W4MoSi10 (C2/m)

The starting structure is that of WSi2 (I4/mmm), with 1/5 of the W replaced by Mo in one ordered arrangement.

VASP relaxed the cell in r2SCAN, with PBE PAW potentials (Si, Mo_sv, W_sv), a 450 eV cutoff, Gaussian smearing of 0.1 eV. That geometry also served for the hybrid HSE06 (VASP). A copy was also relaxed with PBEsol (Quantum ESPRESSO) and the machine-learned potential MACE-MPA-0.

Computing times, on virtual CPUs of a shared Intel Xeon server
Method | k-points | One run
r2SCAN (VASP) | 11×11×2 | not given
r2SCAN (GPAW) | 11×11×2 | 6.1 min on 8 CPUs
PBEsol (Quantum ESPRESSO) | 11×11×2 | not given
SCAN+rVV10 (VASP) | 11×11×2 | not given
r2SCAN+rVV10 (VASP) | 11×11×2 | not given
HSE06 (VASP) | 10×10×2 | not given
MACE-MPA-0 | n/a | under 1 s on 1 CPU
PBEsol+DMFT (w2dynamics) | 12×12×2 | not given
One run is the wall time to compute the 15-atom cell from scratch, at fixed geometry with those k-points, plus any analysis of its bands, orbitals and charges, which differs between methods. HSE06 (VASP) takes its exact exchange from every second k-point along each axis. DMFT's k-points and times are for primitive cells, which can have fewer atoms, and one run covers its bands and all the iterations of its loop.

HSE06 tends to make a metal's bands too wide and its moments too large, so a GGA is often nearer to measurement. The density of states is a broadened average over interpolated bands, and can be 20% or more from the value at the Fermi level itself.

The crystal is monoclinic, C2/m (No. 12), with a = 8.441 Å, b = 3.212 Å, c = 15.033 Å, β = 98.9°. Its sites are Si 4i (0.132, 0, 0.4669), 4i (0.332, 0, 0.6671), 4i (0.068, 0, 0.7334), 4i (0.467, 0, 0.1326), 4i (0.732, 0, 0.0669); Mo 2a (0, 0, 0); W 4i (0.400, 0, 0.4000), 4i (0.200, 0, 0.1999).

At 0 K, MACE-MPA-0 finds no imaginary vibration in a supercell of 60 atoms.

Property | r2SCAN | HSE06 | PBEsol | MACE-MPA-0
Formation energy (eV/atom) | −0.336 | n/a | −0.478 | −0.393
Volume per atom (Å³) | 13.42 | n/a | 13.33 | 13.52
Bulk modulus (GPa) | n/a | n/a | n/a | 298
Density of states within 0.4 eV of E_F (states/eV per atom) | 0.10 | 0.06 | 0.12 | n/a

It has no band gap in r2SCAN, and the states at the Fermi level are mainly W d. It has none in HSE06 either. Dynamical mean-field theory (PBEsol+DMFT in w2dynamics; U = 3.2 eV and J = 0.53 eV on Mo d) describes the paramagnet at 600 K. Such results depend on U and J. The paramagnet is a Fermi liquid. It has a mass enhancement of 1.0 and no large unscreened d moment.